Relaxed structures: HfTiGa2

In HfTiGa2, one Hf atom in 8 was replaced by Sc, Mo or W. All runs used one cell of 32 atoms, in which the atoms and the lattice relaxed.

HfTiGa2 (P4/mmm), relaxed in r2SCAN:
{"group": "P4/mmm", "cell": {"a": 4.088, "c": 4.02}, "sites": [["Ga", "2e", 0, 0.5, 0.5], ["Hf", "1a", 0, 0, 0], ["Ti", "1c", 0.5, 0.5, 0]]}

HfTiGa2 (P4/mmm), relaxed in PBEsol:
{"group": "P4/mmm", "cell": {"a": 4.067, "c": 3.977}, "sites": [["Ga", "2e", 0, 0.5, 0.5], ["Hf", "1a", 0, 0, 0], ["Ti", "1c", 0.5, 0.5, 0]]}

HfTiGa2 (P4/mmm), relaxed in HSE06:
{"group": "P4/mmm", "cell": {"a": 4.085, "c": 4.062}, "sites": [["Ga", "2e", 0, 0.5, 0.5], ["Hf", "1a", 0, 0, 0], ["Ti", "1c", 0.5, 0.5, 0]]}

Sc substituting for Hf in HfTiGa2 (P4/mmm), 1 in 8, relaxed in r2SCAN:
{"group": "I4/mmm", "cell": {"a": 8.181, "c": 16.067}, "sites": [["Ga", "16n", 0, 0.2494, 0.125], ["Ga", "16n", 0, 0.2507, 0.375], ["Hf", "2b", 0, 0, 0.5], ["Hf", "4c", 0, 0.5, 0], ["Hf", "4d", 0, 0.5, 0.25], ["Hf", "4e", 0, 0, 0.2512], ["Sc", "2a", 0, 0, 0], ["Ti", "8f", 0.25, 0.25, 0.25], ["Ti", "8h", 0.2483, 0.2483, 0.5]]}

Sc substituting for Hf in HfTiGa2 (P4/mmm), 1 in 8, relaxed in PBEsol:
{"group": "I4/mmm", "cell": {"a": 8.139, "c": 15.898}, "sites": [["Ga", "16n", 0, 0.2494, 0.125], ["Ga", "16n", 0, 0.2506, 0.375], ["Hf", "2b", 0, 0, 0.5], ["Hf", "4c", 0, 0.5, 0], ["Hf", "4d", 0, 0.5, 0.25], ["Hf", "4e", 0, 0, 0.2511], ["Sc", "2a", 0, 0, 0], ["Ti", "8f", 0.25, 0.25, 0.25], ["Ti", "8h", 0.2484, 0.2484, 0.5]]}

Sc substituting for Hf in HfTiGa2 (P4/mmm), 1 in 8, relaxed in HSE06:
{"group": "I4/mmm", "cell": {"a": 8.175, "c": 16.235}, "sites": [["Ga", "16n", 0, 0.2494, 0.125], ["Ga", "16n", 0, 0.2506, 0.3751], ["Hf", "2b", 0, 0, 0.5], ["Hf", "4c", 0, 0.5, 0], ["Hf", "4d", 0, 0.5, 0.25], ["Hf", "4e", 0, 0, 0.2512], ["Sc", "2a", 0, 0, 0], ["Ti", "8f", 0.25, 0.25, 0.25], ["Ti", "8h", 0.2489, 0.2489, 0.5]]}

Mo substituting for Hf in HfTiGa2 (P4/mmm), 1 in 8, relaxed in r2SCAN:
{"group": "I4/mmm", "cell": {"a": 8.12, "c": 16.078}, "sites": [["Ga", "16n", 0, 0.2436, 0.1249], ["Ga", "16n", 0, 0.2513, 0.3765], ["Hf", "2b", 0, 0, 0.5], ["Hf", "4c", 0, 0.5, 0], ["Hf", "4d", 0, 0.5, 0.25], ["Hf", "4e", 0, 0, 0.254], ["Mo", "2a", 0, 0, 0], ["Ti", "8f", 0.25, 0.25, 0.25], ["Ti", "8h", 0.2412, 0.2412, 0]]}

Mo substituting for Hf in HfTiGa2 (P4/mmm), 1 in 8, relaxed in PBEsol:
{"group": "I4/mmm", "cell": {"a": 8.078, "c": 15.919}, "sites": [["Ga", "16n", 0, 0.2438, 0.1249], ["Ga", "16n", 0, 0.2513, 0.3765], ["Hf", "2b", 0, 0, 0.5], ["Hf", "4c", 0, 0.5, 0], ["Hf", "4d", 0, 0.5, 0.25], ["Hf", "4e", 0, 0, 0.2538], ["Mo", "2a", 0, 0, 0], ["Ti", "8f", 0.25, 0.25, 0.25], ["Ti", "8h", 0.2411, 0.2411, 0]]}

Mo substituting for Hf in HfTiGa2 (P4/mmm), 1 in 8, relaxed in HSE06:
{"group": "I4/mmm", "cell": {"a": 8.115, "c": 16.227}, "sites": [["Ga", "16n", 0, 0.2431, 0.1248], ["Ga", "16n", 0, 0.2519, 0.3766], ["Hf", "2b", 0, 0, 0.5], ["Hf", "4c", 0, 0.5, 0], ["Hf", "4d", 0, 0.5, 0.25], ["Hf", "4e", 0, 0, 0.2549], ["Mo", "2a", 0, 0, 0], ["Ti", "8f", 0.25, 0.25, 0.25], ["Ti", "8h", 0.2411, 0.2411, 0]]}

W substituting for Hf in HfTiGa2 (P4/mmm), 1 in 8, relaxed in r2SCAN:
{"group": "I4/mmm", "cell": {"a": 8.121, "c": 16.079}, "sites": [["Ga", "16n", 0, 0.2433, 0.1249], ["Ga", "16n", 0, 0.2514, 0.3765], ["Hf", "2b", 0, 0, 0.5], ["Hf", "4c", 0, 0.5, 0], ["Hf", "4d", 0, 0.5, 0.25], ["Hf", "4e", 0, 0, 0.2543], ["Ti", "8f", 0.25, 0.25, 0.25], ["Ti", "8h", 0.2407, 0.2407, 0], ["W", "2a", 0, 0, 0]]}

W substituting for Hf in HfTiGa2 (P4/mmm), 1 in 8, relaxed in PBEsol:
{"group": "I4/mmm", "cell": {"a": 8.08, "c": 15.92}, "sites": [["Ga", "16n", 0, 0.2437, 0.125], ["Ga", "16n", 0, 0.2515, 0.3765], ["Hf", "2b", 0, 0, 0.5], ["Hf", "4c", 0, 0.5, 0], ["Hf", "4d", 0, 0.5, 0.25], ["Hf", "4e", 0, 0, 0.2542], ["Ti", "8f", 0.25, 0.25, 0.25], ["Ti", "8h", 0.2406, 0.2406, 0], ["W", "2a", 0, 0, 0]]}

W substituting for Hf in HfTiGa2 (P4/mmm), 1 in 8, relaxed in HSE06:
{"group": "I4/mmm", "cell": {"a": 8.115, "c": 16.228}, "sites": [["Ga", "16n", 0, 0.243, 0.1248], ["Ga", "16n", 0, 0.2518, 0.3766], ["Hf", "2b", 0, 0, 0.5], ["Hf", "4c", 0, 0.5, 0], ["Hf", "4d", 0, 0.5, 0.25], ["Hf", "4e", 0, 0, 0.255], ["Ti", "8f", 0.25, 0.25, 0.25], ["Ti", "8h", 0.2409, 0.2409, 0], ["W", "2a", 0, 0, 0]]}
